NiAgCu3Al2 (Cm)

This crystal was derived from Ag2Cu3Al2 (C2/m) by replacing 50% of the Ag by Ni in an ordered pattern.

Method
We optimised the atoms and lattice with plane-wave r2SCAN, keeping the symmetry. For comparison we relaxed it with the hybrid HSE06, PBEsol and the machine-learned potential MACE-MPA-0.

Computing times, on virtual CPUs of a shared AMD EPYC server
Method | k-points | One run
r2SCAN | 12×12×5 | 2.5 min on 1 CPU
PBEsol | 12×12×5 | 1.7 min on 1 CPU
r2SCAN+rVV10 | 12×12×5 | 1.8 min on 1 CPU
HSE06 | 10×10×4 | 66 s on 6 CPUs
MACE-MPA-0 | n/a | under 1 s on 1 CPU
One run is the wall time to compute the 7-atom cell from scratch, at fixed geometry with those k-points, plus any analysis of its bands, orbitals and charges, which differs between methods.

The properties listed below are for a state with no moment on Ni. HSE06 tends to make a metal's bands too wide and its moments too large, so a GGA is often nearer to measurement. The density of states is a broadened average over interpolated bands, and can be 20% or more from the value at the Fermi level itself.

Structure
The crystal is monoclinic (Cm). Its primitive cell in POSCAR format:
NiAgCu3Al2
1.0
-0.4848 -1.5037 -4.5984
-0.4848 1.5037 -4.5984
6.5113 0 0.2471
Al Cu Ni Ag
2 3 1 1
Direct
0.4283 0.4283 0.2664
0.5906 0.5906 0.7068
0.0099 0.0099 0.988
0.2888 0.2888 0.8937
0.7082 0.7082 0.1538
0.1203 0.1203 0.4133
0.8539 0.8539 0.578

Stability
At 0 K, r2SCAN finds no imaginary vibration at the zone centre.

Properties
Property | Method and value
Formation energy (eV/atom) | r2SCAN gives −0.186, HSE06 gives −0.211, PBEsol gives −0.209, MACE-MPA-0 gives −0.191
Volume per atom (Å³) | r2SCAN gives 12.81, HSE06 gives 13.12, PBEsol gives 12.69, MACE-MPA-0 gives 13.19
Bulk modulus (GPa) | PBEsol gives 148, MACE-MPA-0 gives 126
Density of states within 0.4 eV of E_F (states/eV per atom) | r2SCAN gives 0.30, HSE06 gives 0.23, PBEsol gives 0.31

It has no band gap in r2SCAN. It has none in HSE06 either. The force field EAM has no result, as it relaxes the crystal to another structure.